Relaxed structures: PbTiCl6

In PbTiCl6, every Ti atom was replaced by Mn or Sn. Each began in the structure of PbTiCl6, and the atoms and the lattice relaxed within its symmetry.

PbMnCl6 (Pmma), held on the lattice of PbTiCl6, spin-polarized, relaxed in rVV10:
{"group": "Pmma", "cell": {"a": 6.335, "b": 10.799, "c": 6.236}, "sites": [["Cl", "2e", 0.25, 0, 0.7033], ["Cl", "2f", 0.25, 0.5, 0.1387], ["Cl", "4k", 0.25, 0.1463, 0.1498], ["Cl", "4k", 0.25, 0.3156, 0.6688], ["Mn", "2a", 0, 0, 0], ["Pb", "2d", 0, 0.5, 0.5]]}
